Relaxed structures: TiSTe

Biaxial strain was applied to TiSTe in the (0001) plane. Positive strain is tensile. Indices refer to the conventional cell of the ordered crystal (P3m1). The atoms and the rest of the lattice relaxed, so that the only stress is the imposed one.

TiSTe (P3m1), relaxed in r2SCAN+D3(BJ) (VASP):
{"group": "P3m1", "cell": {"a": 3.582, "c": 18.915}, "sites": [["S", "1a", 0, 0, 0.0866], ["S", "1a", 0, 0, 0.4171], ["S", "1b", "1/3", "2/3", 0.5723], ["Te", "1a", 0, 0, 0.7352], ["Te", "1b", "1/3", "2/3", 0.2542], ["Te", "1b", "1/3", "2/3", 0.9233], ["Ti", "1c", "2/3", "1/3", 0.0218], ["Ti", "1c", "2/3", "1/3", 0.3529], ["Ti", "1c", "2/3", "1/3", 0.6366]]}

TiSTe (P3m1), +1.2% biaxial strain in the (0001) plane, relaxed in r2SCAN+D3(BJ) (VASP):
{"group": "P3m1", "cell": {"a": 3.625, "c": 18.782}, "sites": [["S", "1a", 0, 0, 0.0858], ["S", "1a", 0, 0, 0.4165], ["S", "1b", "1/3", "2/3", 0.5731], ["Te", "1a", 0, 0, 0.7352], ["Te", "1b", "1/3", "2/3", 0.2545], ["Te", "1b", "1/3", "2/3", 0.9233], ["Ti", "1c", "2/3", "1/3", 0.0218], ["Ti", "1c", "2/3", "1/3", 0.3531], ["Ti", "1c", "2/3", "1/3", 0.6366]]}

TiSTe (P3m1), +1.2% biaxial strain in the (0001) plane, relaxed in rev-vdW-DF2 (VASP):
{"group": "P3m1", "cell": {"a": 3.606, "c": 18.782}, "sites": [["S", "1a", 0, 0, 0.0872], ["S", "1a", 0, 0, 0.4172], ["S", "1b", "1/3", "2/3", 0.5722], ["Te", "1a", 0, 0, 0.7366], ["Te", "1b", "1/3", "2/3", 0.2528], ["Te", "1b", "1/3", "2/3", 0.9223], ["Ti", "1c", "2/3", "1/3", 0.0223], ["Ti", "1c", "2/3", "1/3", 0.353], ["Ti", "1c", "2/3", "1/3", 0.6364]]}

TiSTe (P3m1), +2.4% biaxial strain in the (0001) plane, relaxed in r2SCAN+D3(BJ) (VASP):
{"group": "P3m1", "cell": {"a": 3.668, "c": 18.647}, "sites": [["S", "1a", 0, 0, 0.0849], ["S", "1a", 0, 0, 0.4158], ["S", "1b", "1/3", "2/3", 0.5741], ["Te", "1a", 0, 0, 0.7353], ["Te", "1b", "1/3", "2/3", 0.2547], ["Te", "1b", "1/3", "2/3", 0.9233], ["Ti", "1c", "2/3", "1/3", 0.0218], ["Ti", "1c", "2/3", "1/3", 0.3532], ["Ti", "1c", "2/3", "1/3", 0.6368]]}

TiSTe (P3m1), +2.4% biaxial strain in the (0001) plane, relaxed in rev-vdW-DF2 (VASP):
{"group": "P3m1", "cell": {"a": 3.649, "c": 18.636}, "sites": [["S", "1a", 0, 0, 0.086], ["S", "1a", 0, 0, 0.4165], ["S", "1b", "1/3", "2/3", 0.5734], ["Te", "1a", 0, 0, 0.737], ["Te", "1b", "1/3", "2/3", 0.253], ["Te", "1b", "1/3", "2/3", 0.922], ["Ti", "1c", "2/3", "1/3", 0.0221], ["Ti", "1c", "2/3", "1/3", 0.3532], ["Ti", "1c", "2/3", "1/3", 0.6368]]}

TiSTe (P3m1), +3.6% biaxial strain in the (0001) plane, relaxed in r2SCAN+D3(BJ) (VASP):
{"group": "P3m1", "cell": {"a": 3.711, "c": 18.499}, "sites": [["S", "1a", 0, 0, 0.0838], ["S", "1a", 0, 0, 0.4152], ["S", "1b", "1/3", "2/3", 0.5753], ["Te", "1a", 0, 0, 0.7356], ["Te", "1b", "1/3", "2/3", 0.2549], ["Te", "1b", "1/3", "2/3", 0.9231], ["Ti", "1c", "2/3", "1/3", 0.0216], ["Ti", "1c", "2/3", "1/3", 0.3535], ["Ti", "1c", "2/3", "1/3", 0.6371]]}

TiSTe (P3m1), +3.6% biaxial strain in the (0001) plane, relaxed in rev-vdW-DF2 (VASP):
{"group": "P3m1", "cell": {"a": 3.692, "c": 18.485}, "sites": [["S", "1a", 0, 0, 0.0849], ["S", "1a", 0, 0, 0.4158], ["S", "1b", "1/3", "2/3", 0.5747], ["Te", "1a", 0, 0, 0.7375], ["Te", "1b", "1/3", "2/3", 0.2531], ["Te", "1b", "1/3", "2/3", 0.9217], ["Ti", "1c", "2/3", "1/3", 0.0219], ["Ti", "1c", "2/3", "1/3", 0.3533], ["Ti", "1c", "2/3", "1/3", 0.6372]]}

TiSTe (P3m1), +3.6% biaxial strain in the (0001) plane, other dimensions held, relaxed in r2SCAN+D3(BJ) (VASP):
{"group": "P3m1", "cell": {"a": 3.711, "c": 18.913}, "sites": [["S", "1a", 0, 0, 0.0829], ["S", "1a", 0, 0, 0.4141], ["S", "1b", "1/3", "2/3", 0.5758], ["Te", "1a", 0, 0, 0.7331], ["Te", "1b", "1/3", "2/3", 0.2568], ["Te", "1b", "1/3", "2/3", 0.9253], ["Ti", "1c", "2/3", "1/3", 0.022], ["Ti", "1c", "2/3", "1/3", 0.3535], ["Ti", "1c", "2/3", "1/3", 0.6364]]}

TiSTe (P3m1), +3.6% biaxial strain in the (0001) plane, other dimensions held, relaxed in rev-vdW-DF2 (VASP):
{"group": "P3m1", "cell": {"a": 3.692, "c": 18.924}, "sites": [["S", "1a", 0, 0, 0.0842], ["S", "1a", 0, 0, 0.4144], ["S", "1b", "1/3", "2/3", 0.5752], ["Te", "1a", 0, 0, 0.7347], ["Te", "1b", "1/3", "2/3", 0.255], ["Te", "1b", "1/3", "2/3", 0.9243], ["Ti", "1c", "2/3", "1/3", 0.0225], ["Ti", "1c", "2/3", "1/3", 0.3532], ["Ti", "1c", "2/3", "1/3", 0.6364]]}
